Relaxed structures: HfZr2C3

Films of HfZr2C3 were cut with (001) or (110) faces. Each has the bulk's composition, and bare surfaces. Indices refer to the conventional cell of the ordered crystal (I4/mmm). On the cubic axes of the simpler crystal in which Zr and Hf aren't told apart, (001) is of the type {100} and (110) is of the type {100}. The in-plane lattice was held at the bulk's, and all atoms relaxed.

HfZr2C3 (I4/mmm), relaxed in r2SCAN+D3(BJ)+SOC:
{"group": "I4/mmm", "cell": {"a": 3.303, "c": 14.013}, "sites": [["C", "2b", 0, 0, 0.5], ["C", "4e", 0, 0, 0.1655], ["Hf", "2a", 0, 0, 0], ["Zr", "4e", 0, 0, 0.3338]]}

The (001) surface of HfZr2C3 (I4/mmm), 13.9 Å film, relaxed in r2SCAN:
12
Lattice="3.315 0 0 0 3.315 0 0 0 24.6129" pbc="T T F"
Zr 0 0 6.539
C 1.658 1.658 6.483
C 0 0 8.773
Hf 1.658 1.658 8.812
Zr 0 0 11.131
C 1.658 1.658 11.109
C 0 0 13.504
Zr 1.658 1.658 13.482
Hf 0 0 15.801
C 1.658 1.658 15.84
C 0 0 18.13
Zr 1.658 1.658 18.074

The (001) surface of HfZr2C3 (I4/mmm), 13.9 Å film, relaxed in PBEsol:
12
Lattice="3.2873 0 0 0 3.2873 0 0 0 24.6129" pbc="T T F"
C 1.644 1.644 6.514
Zr 0 0 6.584
C 0 0 8.803
Hf 1.644 1.644 8.841
Zr 0 0 11.142
C 1.644 1.644 11.119
C 0 0 13.494
Zr 1.644 1.644 13.471
Hf 0 0 15.772
C 1.644 1.644 15.81
Zr 1.644 1.644 18.029
C 0 0 18.099

The (001) surface of HfZr2C3 (I4/mmm), 13.9 Å film, relaxed in r2SCAN+D3(BJ)+SOC:
12
Lattice="3.3032 0 0 0 3.3032 0 0 0 24.6129" pbc="T T F"
Zr 0 0 6.55
C 1.652 1.652 6.494
C 0 0 8.783
Hf 1.652 1.652 8.822
Zr 0 0 11.135
C 1.652 1.652 11.112
C 0 0 13.501
Zr 1.652 1.652 13.478
Hf 0 0 15.791
C 1.652 1.652 15.83
C 0 0 18.119
Zr 1.652 1.652 18.063

The (110) surface of HfZr2C3 (I4/mmm), 9.3 Å film, relaxed in r2SCAN:
24
Lattice="4.6882 0 0 -2.3441 7.0316 0 0 0 19.9715" pbc="T T F"
C 0 0 6.512
Zr 0 2.332 6.539
C 2.344 2.322 6.484
C 0 4.709 6.484
Zr 2.344 4.7 6.539
Hf 2.344 0 6.592
Hf 0 0 8.834
C 2.344 0 8.816
C 0 2.332 8.8
Zr 2.344 2.344 8.826
Zr 0 4.688 8.826
C 2.344 4.7 8.8
Hf 2.344 0 11.137
Zr 0 2.344 11.146
Zr 2.344 4.688 11.146
C 0 0 11.156
C 2.344 2.332 11.172
C 0 4.7 11.172
Hf 0 0 13.38
Zr 2.344 2.332 13.433
Zr 0 4.7 13.433
C 2.344 0 13.459
C 0 2.322 13.487
C 2.344 4.709 13.487

The (110) surface of HfZr2C3 (I4/mmm), 9.3 Å film, relaxed in PBEsol:
24
Lattice="4.6489 0 0 -2.3244 6.9725 0 0 0 19.9715" pbc="T T F"
C 0 0 6.521
C 2.324 2.306 6.498
C 0 4.666 6.498
Hf 2.324 0 6.618
Zr 0 2.315 6.57
Zr 2.324 4.657 6.57
Hf 0 0 8.846
C 2.324 0 8.828
C 0 2.314 8.812
Zr 2.324 2.325 8.838
Zr 0 4.648 8.838
C 2.324 4.659 8.812
C 0 0 11.144
Hf 2.324 0 11.126
Zr 0 2.325 11.133
Zr 2.324 4.648 11.133
C 2.324 2.314 11.159
C 0 4.659 11.159
Hf 0 0 13.354
Zr 2.324 2.315 13.402
Zr 0 4.657 13.402
C 2.324 0 13.45
C 0 2.306 13.473
C 2.324 4.666 13.473

The (110) surface of HfZr2C3 (I4/mmm), 9.3 Å film, relaxed in r2SCAN+D3(BJ)+SOC:
24
Lattice="4.6715 0 0 -2.3357 7.0065 0 0 0 19.9715" pbc="T T F"
C 0 0 6.516
Zr 0 2.323 6.541
C 2.336 2.313 6.487
C 0 4.693 6.487
Zr 2.336 4.683 6.541
Hf 2.336 0 6.596
Hf 0 0 8.837
C 2.336 0 8.819
C 0 2.323 8.802
Zr 2.336 2.336 8.829
Zr 0 4.671 8.829
C 2.336 4.684 8.802
Hf 2.336 0 11.134
Zr 0 2.336 11.143
Zr 2.336 4.671 11.143
C 0 0 11.153
C 2.336 2.323 11.169
C 0 4.684 11.169
Hf 0 0 13.375
Zr 2.336 2.323 13.43
Zr 0 4.683 13.43
C 2.336 0 13.456
C 0 2.313 13.485
C 2.336 4.693 13.485
